Relaxed structures: In3GaP2As2

In In3GaP2As2, every Ga atom was replaced by B or Al. Each began in the structure of In3GaP2As2, and the atoms and the lattice relaxed within its symmetry.

In3GaP2As2 (Pm), relaxed in PBE (CP2K):
{"group": "Pm", "cell": {"a": 7.324, "b": 4.223, "c": 7.349, "beta": 109.44}, "sites": [["As", "1a", 0.4992, 0, 0.4988], ["As", "1b", 0.9941, 0.5, 0.4833], ["Ga", "1b", 0.8724, 0.5, 0.1171], ["In", "1a", 0.373, 0, 0.1179], ["In", "1a", 0.8782, 0, 0.6336], ["In", "1b", 0.3762, 0.5, 0.634], ["P", "1a", 0.9909, 0, 0.0094], ["P", "1b", 0.5162, 0.5, 0.0058]]}

In3BP2As2 (Pm), unstable to distortion according to a learned potential, relaxed in PBE (CP2K):
{"group": "Pm", "cell": {"a": 7.039, "b": 4.074, "c": 7.117, "beta": 109.69}, "sites": [["As", "1a", 0.4981, 0, 0.4988], ["As", "1b", 0.9781, 0.5, 0.4458], ["B", "1b", 0.8632, 0.5, 0.1204], ["In", "1a", 0.3752, 0, 0.1161], ["In", "1a", 0.8828, 0, 0.6361], ["In", "1b", 0.3734, 0.5, 0.6374], ["P", "1a", 0.9732, 0, 0.0261], ["P", "1b", 0.556, 0.5, 0.0193]]}

In3AlP2As2 (Pm), relaxed in PBEsol (VASP):
{"group": "Pm", "cell": {"a": 7.186, "b": 4.154, "c": 7.209, "beta": 109.36}, "sites": [["Al", "1b", 0.8721, 0.5, 0.1164], ["As", "1a", 0.4999, 0, 0.4992], ["As", "1b", 0.9937, 0.5, 0.482], ["In", "1a", 0.3724, 0, 0.118], ["In", "1a", 0.8797, 0, 0.6339], ["In", "1b", 0.3761, 0.5, 0.6335], ["P", "1a", 0.9901, 0, 0.0108], ["P", "1b", 0.516, 0.5, 0.0062]]}
